Relaxed structures: In2Ga3AlN6

In In2Ga3AlN6, one In atom in 6 (site 2 of 2) was replaced by Ge or Sn. All runs used one cell of 36 atoms, in which the atoms and the lattice relaxed.

In2Ga3AlN6 (Cm), relaxed in PBEsol (VASP):
{"group": "Cm", "cell": {"a": 12.142, "b": 3.271, "c": 7.796, "beta": 105.04}, "sites": [["Al", "2a", 0.2735, 0.5, 0.5569], ["Ga", "2a", 0.0616, 0, 0.6084], ["Ga", "2a", 0.1169, 0, 0.2277], ["Ga", "2a", 0.2178, 0.5, 0.9409], ["In", "2a", 0.3876, 0, 0.285], ["In", "2a", 0.4446, 0, 0.8818], ["N", "2a", 0.0001, 0, 0.354], ["N", "2a", 0.1054, 0.5, 0.0819], ["N", "2a", 0.1549, 0.5, 0.6824], ["N", "2a", 0.2554, 0, 0.4227], ["N", "2a", 0.3063, 0, 0.0057], ["N", "2a", 0.426, 0.5, 0.7027]]}

Ge substituting for In (site 2 of 2) in In2Ga3AlN6 (Cm), 1 in 6, relaxed in PBEsol (VASP):
36
Lattice="-2.0466 0 7.5124 -6.033 -4.8958 0.0037 6.033 -4.8958 -0.0037" pbc="T T T"
N -2.35 -4.903 0.044
N 3.683 -3.256 0.04
N 3.707 -6.528 0.259
N 1.095 -8.173 0.627
N 1.095 -4.882 0.627
N 1.108 -1.632 0.607
Ga 0.985 -6.528 1.684
Ga -5.125 -4.922 1.697
Ga 0.908 -3.237 1.693
In -1.95 -8.152 2.138
In -1.95 -4.904 2.138
Ge -1.923 -1.632 2.142
N -0.853 -3.114 2.607
N -0.853 -0.15 2.607
N -0.674 -6.528 2.665
N 2.418 -6.528 3.075
N -3.854 -4.896 3.172
N 2.179 -3.263 3.169
Al -3.883 -6.528 4.18
Al 2.197 -4.892 4.165
Al -3.836 -3.268 4.169
Ga -0.503 -6.528 4.583
Ga -6.541 -4.912 4.573
Ga -0.508 -3.248 4.57
N 0.506 -8.146 5.118
N 0.506 -4.91 5.118
N 0.471 -1.632 5.119
N -2.329 -6.528 5.26
N 3.711 -4.898 5.286
N -2.322 -3.262 5.29
In -2.479 -8.151 6.622
In -2.479 -4.905 6.622
In -2.497 -1.632 6.649
Ga -5.331 -6.528 7.068
Ga 0.71 -4.885 7.101
Ga -5.323 -3.275 7.104

Sn substituting for In (site 2 of 2) in In2Ga3AlN6 (Cm), 1 in 6, relaxed in PBEsol (VASP):
36
Lattice="-2.0538 0 7.5459 -6.0815 -4.9159 -0.0036 6.0815 -4.9159 0.0036" pbc="T T T"
N -2.371 -4.919 0.041
N 3.71 -3.274 0.045
N 3.721 -6.555 0.087
N 1.114 -8.195 0.623
N 1.114 -4.914 0.623
N 1.116 -1.639 0.619
Ga 0.948 -6.555 1.702
Ga -5.122 -4.92 1.702
Ga 0.959 -3.273 1.706
In -1.963 -8.176 2.146
In -1.963 -4.933 2.146
Sn -1.946 -1.639 2.139
N -0.709 -6.555 2.679
N -0.754 -3.243 2.659
N -0.754 -0.035 2.659
N 2.288 -6.555 3.171
N -3.858 -4.918 3.191
N 2.224 -3.276 3.195
Al -3.904 -6.555 4.205
Al 2.189 -4.901 4.211
Al -3.893 -3.292 4.208
Ga -0.509 -6.555 4.601
Ga -6.579 -4.916 4.603
Ga -0.498 -3.277 4.606
N 0.493 -8.187 5.148
N 0.493 -4.922 5.148
N 0.48 -1.639 5.149
N -2.344 -6.555 5.296
N 3.744 -4.913 5.3
N -2.337 -3.28 5.296
In -2.475 -1.639 6.646
In -2.492 -8.19 6.655
In -2.492 -4.919 6.655
Ga -5.362 -6.555 7.099
Ga 0.712 -4.9 7.108
Ga -5.37 -3.293 7.104
